Relaxed structures: Fe2Pt

Films of Fe2Pt with (001) faces were cut to different thicknesses. Each has the bulk's composition, and bare surfaces. The in-plane lattice was held at the bulk's, and all atoms relaxed.

Fe2Pt (I41/amd), spin-polarized, relaxed in PBEsol:
{"group": "I4_1/amd", "origin": 2, "cell": {"a": 3.687, "c": 22.581}, "sites": [["Fe", "8e", 0, 0.25, 0.1257], ["Fe", "8e", 0, 0.25, 0.292], ["Pt", "8e", 0, 0.25, 0.7935]]}

Fe2Pt (I41/amd), spin-polarized, relaxed in r2SCAN:
{"group": "I4_1/amd", "origin": 2, "cell": {"a": 3.717, "c": 23.272}, "sites": [["Fe", "8e", 0, 0.25, 0.1241], ["Fe", "8e", 0, 0.25, 0.7902], ["Pt", "8e", 0, 0.25, 0.2938]]}

The (001) surface of Fe2Pt (I41/amd), 5.6 Å film, spin-polarized, relaxed in PBEsol:
6
Lattice="3.6871 0 0 0 3.6871 0 0 0 16.749" pbc="T T F"
Pt 1.844 1.844 6.557
Fe 0 0 6.671
Fe 1.844 0 8.375
Fe 0 1.844 8.375
Fe 0 0 10.078
Pt 1.844 1.844 10.192

The (001) surface of Fe2Pt (I41/amd), 5.6 Å film, spin-polarized, relaxed in r2SCAN:
6
Lattice="3.7165 0 0 0 3.7165 0 0 0 16.749" pbc="T T F"
Fe 0 0 6.28
Pt 1.858 1.858 6.558
Fe 1.858 0 8.375
Fe 0 1.858 8.375
Pt 1.858 1.858 10.191
Fe 0 0 10.469

The (001) surface of Fe2Pt (I41/amd), 11.3 Å film, spin-polarized, relaxed in PBEsol:
12
Lattice="3.6871 0 0 0 3.6871 0 0 0 22.3946" pbc="T T F"
Pt 1.844 1.844 6.57
Fe 0 0 6.705
Fe 1.844 0 8.377
Fe 0 1.844 8.392
Fe 0 0 10.239
Pt 1.844 1.844 10.211
Pt 1.844 0 12.184
Fe 0 1.844 12.155
Fe 0 0 14.003
Fe 1.844 1.844 14.018
Fe 0 1.844 15.69
Pt 1.844 0 15.824

The (001) surface of Fe2Pt (I41/amd), 11.3 Å film, spin-polarized, relaxed in r2SCAN:
12
Lattice="3.7165 0 0 0 3.7165 0 0 0 22.3946" pbc="T T F"
Fe 0 0 6.304
Pt 1.858 1.858 6.442
Fe 1.858 0 8.261
Fe 0 1.858 8.285
Pt 1.858 1.858 10.171
Fe 0 0 10.259
Fe 0 1.858 12.136
Pt 1.858 0 12.223
Fe 0 0 14.11
Fe 1.858 1.858 14.134
Pt 1.858 0 15.953
Fe 0 1.858 16.091

The (001) surface of Fe2Pt (I41/amd), 16.9 Å film, spin-polarized, relaxed in PBEsol:
18
Lattice="3.6871 0 0 0 3.6871 0 0 0 28.0401" pbc="T T F"
Pt 1.844 1.844 6.561
Fe 0 0 6.703
Fe 1.844 0 8.372
Fe 0 1.844 8.388
Fe 0 0 10.237
Pt 1.844 1.844 10.208
Fe 0 1.844 12.137
Pt 1.844 0 12.179
Fe 0 0 14.004
Fe 1.844 1.844 14.036
Pt 1.844 0 15.861
Fe 0 1.844 15.903
Pt 0 0 17.833
Fe 1.844 1.844 17.803
Fe 1.844 0 19.668
Fe 0 1.844 19.652
Fe 1.844 1.844 21.337
Pt 0 0 21.479

The (001) surface of Fe2Pt (I41/amd), 16.9 Å film, spin-polarized, relaxed in r2SCAN:
18
Lattice="3.7165 0 0 0 3.7165 0 0 0 28.0401" pbc="T T F"
Fe 0 0 6.208
Pt 1.858 1.858 6.354
Fe 1.858 0 8.175
Fe 0 1.858 8.19
Pt 1.858 1.858 10.081
Fe 0 0 10.172
Pt 1.858 0 12.125
Fe 0 1.858 12.051
Fe 0 0 13.996
Fe 1.858 1.858 14.044
Pt 1.858 0 15.915
Fe 0 1.858 15.989
Fe 1.858 1.858 17.868
Pt 0 0 17.959
Fe 0 1.858 19.85
Fe 1.858 0 19.865
Pt 0 0 21.686
Fe 1.858 1.858 21.832

The (001) surface of Fe2Pt (I41/amd), 22.6 Å film, spin-polarized, relaxed in PBEsol:
24
Lattice="3.6871 0 0 0 3.6871 0 0 0 33.6856" pbc="T T F"
Pt 1.844 1.844 6.56
Fe 0 0 6.705
Fe 1.844 0 8.371
Fe 0 1.844 8.387
Fe 0 0 10.233
Pt 1.844 1.844 10.206
Fe 0 1.844 12.138
Pt 1.844 0 12.177
Fe 0 0 14.002
Fe 1.844 1.844 14.035
Pt 1.844 0 15.859
Fe 0 1.844 15.898
Pt 0 0 17.827
Fe 1.844 1.844 17.788
Fe 1.844 0 19.683
Fe 0 1.844 19.65
Pt 0 0 21.509
Fe 1.844 1.844 21.548
Fe 1.844 0 23.453
Pt 0 1.844 23.48
Fe 0 0 25.315
Fe 1.844 1.844 25.299
Fe 1.844 0 26.981
Pt 0 1.844 27.126

The (001) surface of Fe2Pt (I41/amd), 22.6 Å film, spin-polarized, relaxed in r2SCAN:
24
Lattice="3.7165 0 0 0 3.7165 0 0 0 33.6856" pbc="T T F"
Fe 0 0 6.098
Pt 1.858 1.858 6.254
Fe 1.858 0 8.074
Fe 0 1.858 8.09
Pt 1.858 1.858 9.982
Fe 0 0 10.075
Pt 1.858 0 12.03
Fe 0 1.858 11.954
Fe 0 0 13.905
Fe 1.858 1.858 13.946
Pt 1.858 0 15.822
Fe 0 1.858 15.904
Fe 1.858 1.858 17.781
Pt 0 0 17.863
Fe 0 1.858 19.739
Fe 1.858 0 19.78
Pt 0 0 21.656
Fe 1.858 1.858 21.732
Fe 1.858 0 23.611
Pt 0 1.858 23.704
Fe 0 0 25.612
Fe 1.858 1.858 25.596
Pt 0 1.858 27.432
Fe 1.858 0 27.587
